Relaxed structures: La5Sn3

The amount of Ga in La5Sn3 was varied, by putting it in place of one Sn atom in cells of 32 and 16 atoms. In each cell the atoms and the lattice relaxed.

Ga substituting for Sn in La5Sn3 (P63/mcm), 8.33% Ga, relaxed in r2SCAN:
{"group": "Amm2", "cell": {"a": 14.197, "b": 16.4, "c": 9.485}, "sites": [["Ga", "2a", 0, 0, 0.6039], ["La", "2a", 0, 0, 0.2469], ["La", "2b", 0.5, 0, 0.2436], ["La", "4c", 0.253, 0, 0.7567], ["La", "4d", 0, 0.1191, 0.8715], ["La", "4e", 0.5, 0.1218, 0.8777], ["La", "8f", 0.1234, 0.1595, 0.5036], ["La", "8f", 0.2483, 0.1228, 0.1223], ["La", "8f", 0.375, 0.1688, 0.4999], ["Sn", "2b", 0.5, 0, 0.6056], ["Sn", "4c", 0.2536, 0, 0.3928], ["Sn", "4d", 0, 0.1968, 0.1939], ["Sn", "4e", 0.5, 0.1962, 0.1972], ["Sn", "8f", 0.2484, 0.1969, 0.8043]]}

Ga substituting for Sn in La5Sn3 (P63/mcm), 8.33% Ga, relaxed in PBEsol:
{"group": "Amm2", "cell": {"a": 13.643, "b": 16.255, "c": 9.391}, "sites": [["Ga", "2a", 0, 0, 0.6077], ["La", "2a", 0, 0, 0.2482], ["La", "2b", 0.5, 0, 0.2439], ["La", "4c", 0.2527, 0, 0.7541], ["La", "4d", 0, 0.1207, 0.8739], ["La", "4e", 0.5, 0.1229, 0.8739], ["La", "8f", 0.1231, 0.157, 0.5027], ["La", "8f", 0.2481, 0.1239, 0.1236], ["La", "8f", 0.3744, 0.1711, 0.501], ["Sn", "2b", 0.5, 0, 0.6023], ["Sn", "4c", 0.2578, 0, 0.3917], ["Sn", "4d", 0, 0.1978, 0.194], ["Sn", "4e", 0.5, 0.1947, 0.1969], ["Sn", "8f", 0.2458, 0.1968, 0.8049]]}

Ga substituting for Sn in La5Sn3 (P63/mcm), 16.7% Ga, relaxed in r2SCAN:
16
Lattice="0 0 7.1236 9.4492 0 0 4.7246 8.156 0" pbc="T T T"
La 4.755 2.647 0.029
La 9.479 5.509 0.029
La 2.339 0 1.781
Ga 5.692 0 1.781
La 8.235 1.93 1.781
Sn 11.292 3.21 1.781
Sn 6.567 4.946 1.781
La 12.96 6.226 1.781
La 4.755 2.647 3.533
La 9.479 5.509 3.533
Sn 3.716 0 5.343
La 7.154 0 5.343
La 10.605 2.012 5.343
Sn 7.604 3.225 5.343
Sn 2.879 4.931 5.343
La 5.881 6.144 5.343

Ga substituting for Sn in La5Sn3 (P63/mcm), 16.7% Ga, relaxed in PBEsol:
16
Lattice="0 0 6.6602 9.4051 0 0 4.7026 8.1282 0" pbc="T T T"
La 4.725 2.643 0.158
La 9.427 5.485 0.158
La 2.315 0 1.665
Ga 5.725 0 1.665
La 8.215 1.923 1.665
Sn 11.22 3.165 1.665
Sn 6.518 4.963 1.665
La 12.918 6.205 1.665
La 4.725 2.643 3.172
La 9.427 5.485 3.172
Sn 3.671 0 4.995
La 7.04 0 4.995
La 10.589 2.068 4.995
Sn 7.58 3.194 4.995
Sn 2.877 4.935 4.995
La 5.887 6.061 4.995
